Relaxed structures from a DFT study of interstitial Al in LiTaO3 (R3c)

They can include metastable forms and reference structures, such as a clean host or a free molecule. Learned potentials proposed many of the starting structures, and made any amorphous part.

A periodic cell (AlLi16O48Ta16, charge +2, net moment 1 μB), relaxed in DD-RSH-CAM:
81
Lattice="5.1374 -8.8982 0 -5.1374 -8.8982 0 -5.1374 -2.9661 -9.201" pbc="T T T"
Li -7.699 -16.296 -9.19
Ta -5.141 -14.755 -8.53
Ta -7.661 -10.367 -8.503
Ta -5.066 -5.887 -8.529
Ta -2.517 -10.376 -8.38
O -1.596 -14.996 -7.59
O -4.078 -7.181 -7.551
O -4.469 -4.356 -7.56
O -4.133 -19.486 -7.505
O -4.098 -16.083 -7.54
O -6.72 -14.998 -7.539
O -4.496 -13.259 -7.506
O -6.652 -11.643 -7.516
O -4.176 -10.581 -7.462
O -7.007 -8.829 -7.514
O -1.519 -11.685 -7.439
O -1.931 -8.874 -7.441
Li -7.672 -13.315 -6.959
Li -2.557 -13.326 -6.986
Li -5.132 -17.771 -6.88
Li -5.028 -8.845 -6.945
Ta -2.551 -16.252 -6.382
Ta 0.099 -11.855 -6.187
Ta -5.124 -11.846 -6.222
Ta -2.528 -7.353 -6.204
O -3.47 -17.475 -5.189
O -3.113 -14.765 -5.224
O -6.146 -13.178 -5.241
O -3.46 -12.071 -5.232
O -5.759 -10.313 -5.204
O -0.518 -10.323 -5.219
O -3.624 -8.659 -5.158
O -0.91 -7.613 -5.197
O -3.429 -3.152 -5.232
O -0.8 -13.287 -5.147
O -6.038 -7.381 -5.145
O -3.428 -5.856 -5.117
Li -5.096 -14.835 -4.67
Li -2.508 -10.286 -4.662
Li -2.572 -19.226 -4.615
Al 0.027 -14.811 -4.356
Li -2.552 -16.259 -3.858
Ta -2.59 -13.26 -3.921
Ta -5.086 -8.941 -3.939
Ta 0.034 -8.862 -3.903
Ta -2.486 -4.424 -3.908
O -1.472 -14.663 -3.043
O 0.9 -13.611 -3.007
O -4.554 -7.237 -3.009
O -1.652 -17.895 -2.927
O -4.116 -13.55 -2.902
O -1.913 -11.773 -2.946
O 1.054 -10.151 -2.937
O -4.112 -10.134 -2.88
O -1.579 -9.079 -2.928
O 0.766 -7.344 -2.929
O -1.496 -5.721 -2.927
O -1.955 -2.92 -2.909
Li 0.061 -11.84 -2.367
Li -2.55 -7.372 -2.387
Li 0.011 -2.942 -2.228
Li 2.608 -7.455 -1.795
Ta -2.518 -10.338 -1.606
Ta 2.596 -10.326 -1.603
Ta 0.066 -5.932 -1.579
Ta 0.035 -14.809 -1.504
O -0.531 -4.379 -0.656
O -0.894 -1.692 -0.669
O -0.974 -16.1 -0.57
O -0.609 -13.272 -0.638
O -3.524 -11.627 -0.635
O 1.577 -11.629 -0.65
O -0.9 -10.549 -0.625
O -3.129 -8.8 -0.633
O 2.006 -8.841 -0.563
O -0.961 -7.197 -0.615
O 1.679 -6.175 -0.585
O -3.466 -6.104 -0.61
Li -2.496 -4.356 -0.187
Li -5.089 -8.912 -0.019
Li 0.066 -8.854 -0.028
